Monoclinic Sn2OBr2 from first principles

Sn2OBr2 was modelled from Sn2OF2 (C2/m) by replacing F by Br.

Our DFT code relaxed the cell in r2SCAN+rVV10, with our DFT code's soft PAW datasets, plane waves to 500 eV, Gaussian smearing of 0.02 eV. That geometry also served for the hybrid HSE06 (our DFT code).

Computing times, on virtual CPUs of a shared AMD EPYC server
Method | k-points | One run
r2SCAN+rVV10 (our DFT code) | 4×4×4 | 51 s on 1 CPU
r2SCAN+rVV10 (VASP) | 4×4×4 | not given
mBEEF (VASP) | 4×4×4 | not given
r2SCAN (VASP) | 4×4×4 | not given
M08-HX (VASP) | 2×2×2 | not given
HSE06 (our DFT code) | 2×2×2 | 34 s on 1 CPU
HSE06+BSE (VASP) | 4×4×5 | not given
One run is the wall time to compute the 10-atom cell from scratch, at fixed geometry with those k-points, plus any analysis of its bands, orbitals and charges, which differs between methods. The time of a method with +BSE in its name includes its semilocal bands and screening, but not the run whose gap it borrows.

The cell's proportions changed by 29% as it relaxed. The formation energy's elemental references include the Br2 molecule.

The crystal is monoclinic (C2/m). Its primitive cell in POSCAR format:
Sn2OBr2
1.0
5.3129 -4.7662 -0.648
5.3129 4.7662 -0.648
-1.5596 0 6.0006
O Br Sn
2 4 4
Direct
0.11 0.11 0.1868
0.89 0.89 0.8132
0.9841 0.3662 0.7025
0.0159 0.6338 0.2975
0.6338 0.0159 0.2975
0.3662 0.9841 0.7025
0.8255 0.1745 0
0.1745 0.8255 0
0.2852 0.2852 0.4781
0.7148 0.7148 0.5219

Property | Method and value
Band gap (eV) | r2SCAN+rVV10 gives 2.51, HSE06 gives 3.01
Formation energy (eV/atom) | r2SCAN+rVV10 gives −1.160
Volume per atom (Å³) | r2SCAN+rVV10 gives 29.43
Harmonic-mean electron mass (m_e) | r2SCAN+rVV10 gives 0.505

In r2SCAN+rVV10 the gap is indirect; the valence edge is mainly Br p and Sn s; the conduction edge is mainly Sn p. M08-HX typically makes a semiconductor's gap 2.1 eV too wide. The hybrid M08-HX in the program VASP disagrees on the band gap, giving 4.98 eV. Local-orbital vdW-DF in the program SIESTA disagrees on the volume per atom, giving 34.02 Å³. Local-orbital LDA in the program CP2K has no result, as its relaxation didn't settle in 14 steps. Excitons were added by the Bethe-Salpeter equation (HSE06+BSE, in VASP), on r2SCAN bands moved rigidly to the gap of HSE06. The equation's k-mesh and limited bands can put its refractive index 5% off, or 10% near the absorption edge. HSE06's gap is often 1 to 3 eV too narrow in a wide-gap crystal, and about 1 eV in a thin film, which puts the excitons too low by as much, and an index up to 15% too high. In HSE06+BSE, the mean refractive index at 589 nm is 2.73.

At 0 K, r2SCAN+rVV10 finds no imaginary vibration at the zone centre, though rVV10 in our DFT code finds almost no stiffness against one strain.